Relaxed structures: Fe3CoPtNi

In Fe3CoPtNi, every Co atom was replaced by Mn, Ru or Pd. Each began in the structure of Fe3CoPtNi, and the atoms and the lattice relaxed within its symmetry.

Fe3PdPtNi (P3m1), held on the lattice of Fe3CoPtNi, spin-polarized, relaxed in LDA:
{"group": "P3m1", "cell": {"a": 3.974, "c": 4.96}, "sites": [["Fe", "1a", 0, 0, 0.221], ["Fe", "1b", "1/3", "2/3", 0.9974], ["Fe", "1c", "2/3", "1/3", 0.8014], ["Ni", "1c", "2/3", "1/3", 0.2637], ["Pd", "1a", 0, 0, 0.7315], ["Pt", "1b", "1/3", "2/3", 0.485]]}
